Relaxed structures: IrPdSi2

Films of IrPdSi2 were cut with (010) or (110) faces. Each has the bulk's composition, and bare surfaces. Indices refer to the conventional cell of the ordered crystal (Pmc21). The in-plane lattice was held at the bulk's, and all atoms relaxed.

IrPdSi2 (Pmc21), relaxed in r2SCAN:
{"group": "Pmc2_1", "cell": {"a": 3.484, "b": 6.1, "c": 5.463}, "sites": [["Ir", "2a", 0, 0.0509, 0.9979], ["Pd", "2b", 0.5, 0.4473, 0.9988], ["Si", "2a", 0, 0.3169, 0.6746], ["Si", "2b", 0.5, 0.1644, 0.3156]]}

IrPdSi2 (Pmc21), relaxed in PBEsol:
{"group": "Pmc2_1", "cell": {"a": 3.476, "b": 6.063, "c": 5.439}, "sites": [["Ir", "2a", 0, 0.0524, 0.0005], ["Pd", "2b", 0.5, 0.4456, 0.9961], ["Si", "2a", 0, 0.3193, 0.6748], ["Si", "2b", 0.5, 0.1643, 0.3156]]}

The (010) surface of IrPdSi2 (Pmc21), 12.1 Å film, relaxed in r2SCAN:
16
Lattice="5.4625 0 0 0 3.4842 0 0 0 24.4713" pbc="T T F"
Pd 2.48 1.742 6.703
Si 0.965 0 7.253
Si 4.481 1.742 8.136
Ir 2.759 0 8.899
Ir 0.039 0 9.492
Si 1.768 1.742 10.213
Si 3.726 0 11.124
Pd 0.027 1.742 11.902
Pd 2.758 1.742 12.57
Si 0.995 0 13.347
Si 4.499 1.742 14.258
Ir 2.77 0 14.979
Ir 0.028 0 15.572
Si 1.749 1.742 16.335
Si 3.696 0 17.219
Pd 5.211 1.742 17.768

The (010) surface of IrPdSi2 (Pmc21), 12.1 Å film, relaxed in PBEsol:
16
Lattice="5.4388 0 0 0 3.4759 0 0 0 24.4713" pbc="T T F"
Pd 2.465 1.738 6.74
Si 0.954 0 7.275
Si 4.463 1.738 8.156
Ir 2.762 0 8.909
Ir 0.053 0 9.522
Si 1.759 1.738 10.225
Si 3.709 0 11.146
Pd 0.009 1.738 11.893
Pd 2.729 1.738 12.578
Si 0.989 0 13.326
Si 4.478 1.738 14.246
Ir 2.773 0 14.949
Ir 0.042 0 15.563
Si 1.743 1.738 16.316
Si 3.673 0 17.197
Pd 5.185 1.738 17.731

The (110) surface of IrPdSi2 (Pmc21), 9.0 Å film, relaxed in r2SCAN:
24
Lattice="5.4625 0 0 0 7.0247 0 0 0 21.0527" pbc="T T F"
Si 1.771 0.086 6.826
Si 0.963 3.474 6.798
Pd 5.457 5.59 7.433
Ir 2.76 2.113 7.505
Ir 0.051 1.482 7.661
Pd 2.678 5.021 7.678
Si 3.756 0.065 8.379
Si 4.455 3.537 8.452
Si 1.643 1.748 9.533
Si 0.923 5.174 9.629
Ir 2.663 3.73 10.415
Pd 5.44 0.244 10.456
Ir 5.394 3.211 10.638
Pd 2.708 6.697 10.596
Si 3.655 1.767 11.423
Si 4.375 5.193 11.52
Si 1.724 3.404 12.601
Si 1.025 6.876 12.673
Pd 5.409 1.92 13.375
Ir 2.782 5.459 13.392
Ir 0.029 4.827 13.547
Pd 2.726 1.351 13.619
Si 4.503 6.855 14.227
Si 3.694 3.467 14.254

The (110) surface of IrPdSi2 (Pmc21), 9.0 Å film, relaxed in PBEsol:
24
Lattice="5.4388 0 0 0 6.9893 0 0 0 21.0527" pbc="T T F"
Si 1.761 0.082 6.822
Si 0.955 3.467 6.804
Pd 5.421 5.572 7.436
Ir 2.753 2.104 7.504
Ir 0.046 1.479 7.675
Pd 2.661 4.995 7.693
Si 3.734 0.063 8.414
Si 4.431 3.528 8.472
Si 1.647 1.732 9.534
Si 0.931 5.153 9.614
Pd 5.404 0.248 10.436
Ir 2.677 3.718 10.404
Ir 5.396 3.188 10.649
Pd 2.684 6.657 10.617
Si 3.65 1.753 11.439
Si 4.366 5.174 11.519
Si 1.711 3.378 12.581
Si 1.015 6.843 12.639
Pd 5.38 1.91 13.36
Ir 2.765 5.427 13.378
Ir 0.033 4.802 13.549
Pd 2.702 1.333 13.617
Si 3.675 3.439 14.249
Si 4.48 6.824 14.23
